Relaxed structures: CoNi2Ga3

In CoNi2Ga3, every Ga atom was replaced by Zn, Ge, Cd or In. Each began in the structure of CoNi2Ga3, and the atoms and the lattice relaxed within its symmetry.

CoNi2Zn3 (P4/mmm), relaxed in PBEsol:
{"group": "P4/mmm", "cell": {"a": 2.849, "c": 8.416}, "sites": [["Co", "1a", 0, 0, 0], ["Ni", "2g", 0, 0, 0.3333], ["Zn", "1d", 0.5, 0.5, 0.5], ["Zn", "2h", 0.5, 0.5, 0.1644]]}

CoNi2Zn3 (P4/mmm), relaxed in HSE06:
{"group": "P4/mmm", "cell": {"a": 2.874, "c": 8.49}, "sites": [["Co", "1a", 0, 0, 0], ["Ni", "2g", 0, 0, 0.3327], ["Zn", "1d", 0.5, 0.5, 0.5], ["Zn", "2h", 0.5, 0.5, 0.1613]]}

CoNi2Ge3 (P4/mmm), spin-polarized, unstable to distortion according to a learned potential, relaxed in PBEsol:
{"group": "P4/mmm", "cell": {"a": 2.912, "c": 8.712}, "sites": [["Co", "1a", 0, 0, 0], ["Ge", "1d", 0.5, 0.5, 0.5], ["Ge", "2h", 0.5, 0.5, 0.1625], ["Ni", "2g", 0, 0, 0.3293]]}

CoNi2Ge3 (P4/mmm), spin-polarized, unstable to distortion according to a learned potential, relaxed in HSE06:
{"group": "P4/mmm", "cell": {"a": 2.922, "c": 8.789}, "sites": [["Co", "1a", 0, 0, 0], ["Ge", "1d", 0.5, 0.5, 0.5], ["Ge", "2h", 0.5, 0.5, 0.1646], ["Ni", "2g", 0, 0, 0.3264]]}

CoNi2Cd3 (P4/mmm), relaxed in PBEsol:
{"group": "P4/mmm", "cell": {"a": 3.08, "c": 9.031}, "sites": [["Cd", "1d", 0.5, 0.5, 0.5], ["Cd", "2h", 0.5, 0.5, 0.1661], ["Co", "1a", 0, 0, 0], ["Ni", "2g", 0, 0, 0.3333]]}

CoNi2Cd3 (P4/mmm), relaxed in HSE06:
{"group": "P4/mmm", "cell": {"a": 3.111, "c": 9.119}, "sites": [["Cd", "1d", 0.5, 0.5, 0.5], ["Cd", "2h", 0.5, 0.5, 0.1648], ["Co", "1a", 0, 0, 0], ["Ni", "2g", 0, 0, 0.333]]}

CoNi2In3 (P4/mmm), spin-polarized, relaxed in PBEsol:
{"group": "P4/mmm", "cell": {"a": 3.076, "c": 9.382}, "sites": [["Co", "1a", 0, 0, 0], ["In", "1d", 0.5, 0.5, 0.5], ["In", "2h", 0.5, 0.5, 0.1649], ["Ni", "2g", 0, 0, 0.3313]]}

CoNi2In3 (P4/mmm), spin-polarized, relaxed in HSE06:
{"group": "P4/mmm", "cell": {"a": 3.161, "c": 9.328}, "sites": [["Co", "1a", 0, 0, 0], ["In", "1d", 0.5, 0.5, 0.5], ["In", "2h", 0.5, 0.5, 0.172], ["Ni", "2g", 0, 0, 0.3371]]}

CoNi2Cd3 (P4/mmm), held on the lattice of CoNi2Ga3, relaxed in r2SCAN:
{"group": "P4/mmm", "cell": {"a": 2.813, "c": 8.937}, "sites": [["Cd", "1d", 0.5, 0.5, 0.5], ["Cd", "2h", 0.5, 0.5, 0.1665], ["Co", "1a", 0, 0, 0], ["Ni", "2g", 0, 0, 0.3334]]}

CoNi2Cd3 (P4/mmm), held on the lattice of CoNi2Ga3, relaxed in PBEsol:
{"group": "P4/mmm", "cell": {"a": 2.812, "c": 8.902}, "sites": [["Cd", "1d", 0.5, 0.5, 0.5], ["Cd", "2h", 0.5, 0.5, 0.1666], ["Co", "1a", 0, 0, 0], ["Ni", "2g", 0, 0, 0.3334]]}

CoNi2Cd3 (P4/mmm), held on the lattice of CoNi2Ga3, relaxed in HSE06:
{"group": "P4/mmm", "cell": {"a": 2.8, "c": 9.049}, "sites": [["Cd", "1d", 0.5, 0.5, 0.5], ["Cd", "2h", 0.5, 0.5, 0.1656], ["Co", "1a", 0, 0, 0], ["Ni", "2g", 0, 0, 0.333]]}
